NaAg2BiBr3Cl3 (P1)

This crystal was derived from NaAg2BiBr6 (R3) by replacing 50% of the Br by Cl in an ordered pattern.

Structure relaxed by r2SCAN in our DFT code. Also run on that structure: G0W0@r2SCAN (VASP).

Computing times, on virtual CPUs of a shared AMD EPYC server
Method | k-points | One run
r2SCAN (our DFT code) | 5×5×5 | 3.6 min on 1 CPU
r2SCAN+rVV10 (VASP) | 5×5×5 | not given
TM (VASP) | 5×5×5 | not given
HSE06 (our DFT code) | 3×3×3 | 56 s on 2 CPUs
DD-r2SCANH (our DFT code) | 3×3×3 | 95 s on 2 CPUs
G0W0@r2SCAN (VASP) | 2×2×2 | not given
evGW@r2SCAN (VASP) | 2×2×2 | not given
One run is the wall time to compute the 10-atom cell from scratch, at fixed geometry with those k-points, plus any analysis of its bands, orbitals and charges, which differs between methods. One run of DD-r2SCANH (our DFT code) leaves out the run for its permittivity.

The G0W0@r2SCAN gap is rough, as its basis and k-mesh aren't fully converged. Spin-orbit coupling is left out of the properties listed below, though the crystal holds Bi. The formation energy's elemental references include the Br2 molecule.

data_NaAg2BiBr3Cl3
_symmetry_space_group_name_H-M 'P1'
_symmetry_Int_Tables_number 1
_cell_length_a 7.005
_cell_length_b 7.182
_cell_length_c 7.568
_cell_angle_alpha 92.7
_cell_angle_beta 115.89
_cell_angle_gamma 119.11
loop_
_atom_site_label
_atom_site_fract_x
_atom_site_fract_y
_atom_site_fract_z
Na1 0.0264 0.0205 0.0142
Br1 0.199 0.7816 0.2921
Cl1 0.5205 0.4096 0.3037
Cl2 0.8951 0.1131 0.2986
Br2 0.5034 0.5954 0.806
Cl3 0.1819 0.9001 0.779
Br3 0.8722 0.2955 0.795
Ag1 0.3687 0.1822 0.5867
Ag2 0.452 0.7081 0.139
Bi1 0.0072 0.5071 0.5251

Band gap (eV): r2SCAN gives 2.88, G0W0@r2SCAN gives 4.23
Formation energy (eV/atom): r2SCAN gives −1.057
Volume per atom (Å³): r2SCAN gives 28.24
Mean static permittivity: r2SCAN gives 12.1

In r2SCAN the gap is nearly direct; the valence edge is mainly Br p and Ag d; the conduction edge is mainly Bi p and Ag s. evGW@r2SCAN tends to overestimate gaps. The self-consistent evGW@r2SCAN in the program VASP gives a band gap of 4.82 eV. Local-orbital LDA in the program SIESTA disagrees on the volume per atom, giving 25.90 Å³.

At 0 K, r2SCAN finds no imaginary vibration at the zone centre. Its r2SCAN energy of mixing from NaAg2BiBr6 and NaAg2BiCl6 in the R3 structure is +3 meV/atom.